Crystal record: CrZn3Tl2Se4 (P-4m2)

CrZn3Tl2Se4 was modelled from CrCo3Tl2Se4 (P-4m2; itself made from Co3NiTl2Se4 by substitution) by replacing Co by Zn.

rev-vdW-DF2: plane-wave DFT (VASP), gave the structure
r2SCAN: meta-GGA DFT (VASP), at the rev-vdW-DF2 geometry

Computing times, on virtual CPUs of a shared server
Method | k-points | One run
rev-vdW-DF2 (VASP) | 9×9×3 | 3.1 min on 16 CPUs
r2SCAN (VASP) | 9×9×3 | 24 min on 8 CPUs
One run is the wall time to compute the 10-atom cell from scratch, at fixed geometry with those k-points, plus any analysis of its bands, orbitals and charges, which differs between methods.

A machine-learned potential finds that this structure, once disturbed, distorts and gains at least 38 meV per atom. The density of states is a broadened average over interpolated bands, and can be 20% or more from the value at the Fermi level itself. The spins were started parallel, and another order may lie lower.

Method | Formation energy (eV/atom) | Spin moment per atom (μB) | Volume per atom (Å³) | Density of states at E_F (states/eV per atom)
rev-vdW-DF2 | −0.248 | 0.41 | 23.64 | 0.43
r2SCAN | n/a | 0.44 | n/a | 0.32

It has no band gap in rev-vdW-DF2.

The crystal is tetragonal (P-4m2). Its primitive cell in POSCAR format:
CrZn3Tl2Se4
1.0
2.9109 0 2.9109
2.9109 0 -2.9109
0 13.9477 0
Cr Zn Se Tl
1 3 4 2
Direct
0.5 0.5 0
0 0 0.5
0 0 0
0.5 0.5 0.5
0 0.5 0.885
0.5 0 0.3921
0.5 0 0.115
0 0.5 0.6079
0.5 0 0.775
0 0.5 0.225